Monoclinic DyCr2C2 from first principles

The starting structure is that of TbNi2B2 (C2/c), with Tb replaced by Dy, Ni replaced by Cr, and B replaced by C.

VASP relaxed the atoms and the lattice in PBE, with PBE PAW potentials (C, Cr_pv, Dy_3), a 520 eV cutoff, Gaussian smearing of 0.1 eV and 6×6×6 k-points along the computed cell's own vectors. The spins are collinear and spin–orbit coupling is left out, so no moment has an orbital part. An atom's moment is the part within a sphere round it, so the atoms' moments needn't add up to the cell's.

Computing times, on virtual CPUs of a shared Intel Xeon server
Method | k-points | Work | Runs | Total CPU time
PBE (VASP) | 6×6×6 | 1 cell of 10 atoms, relaxed | 10 | 3.5 h
A total includes any relaxation, mostly from another method's geometry, and further runs for band edges, spin states, other properties or references, whose cells and meshes can differ.

A machine-learned potential finds that the relaxed structure, once disturbed, distorts and gains about 60 meV per atom or more. The 4f electrons of Dy are frozen in the core, as in Dy³⁺, so no computed moment includes theirs. By Hund's rules the free ion has 10 μB, from spin and orbit together, and a crystal's field can lower that. The PBE formation energy is against the pure elements, each relaxed by the same method, and has no fitted corrections. In a test on known compounds, such values lay typically 0.05 eV per atom from measured enthalpies, and over 0.18 in one case of ten. It doesn't show whether the crystal is stable against other compounds.

The crystal is monoclinic (C2/c). Its 10-atom cell in POSCAR format:
DyCr2C2
1.0
4.4066 -2.7701 0.1688
4.4066 2.7701 0.1688
-4.0858 0 4.7958
C Cr Dy
4 4 2
Direct
0.4288 0.8266 0.5567
0.5712 0.1734 0.4433
0.1734 0.5712 0.9433
0.8266 0.4288 0.0567
0.4567 0.2724 0.7582
0.5433 0.7276 0.2418
0.7276 0.5433 0.7418
0.2724 0.4567 0.2582
0.9203 0.0797 0.25
0.0797 0.9203 0.75

Spin moments in μB, without the 4f electrons of Dy, in the same order of atoms:
PBE: 0.00 0.00 0.00 0.00 0.00 0.00 0.00 0.00 0.00 0.00

Property | Method and value
Net spin moment of the 10-atom cell, without the 4f electrons of Dy | PBE gives 0.00 μB
Formation energy | PBE gives −0.095 eV/atom
Volume | PBE gives 12.09 Å³ per atom

In PBE the state given has no atom with a moment of 0.1 μB or more, and no gap or one of under 0.1 eV. Its spins started with sizes of 3 μB on Cr. The crystal was first relaxed from a start with parallel spins, and two other patterns of signs were then tried at that geometry. Both ended with much the same moments as the first. An order that wasn't tried may lie lower. The relaxation kept the symmetry of the atoms and their starting spins. Any distortions of under 0.02 Å were then averaged out.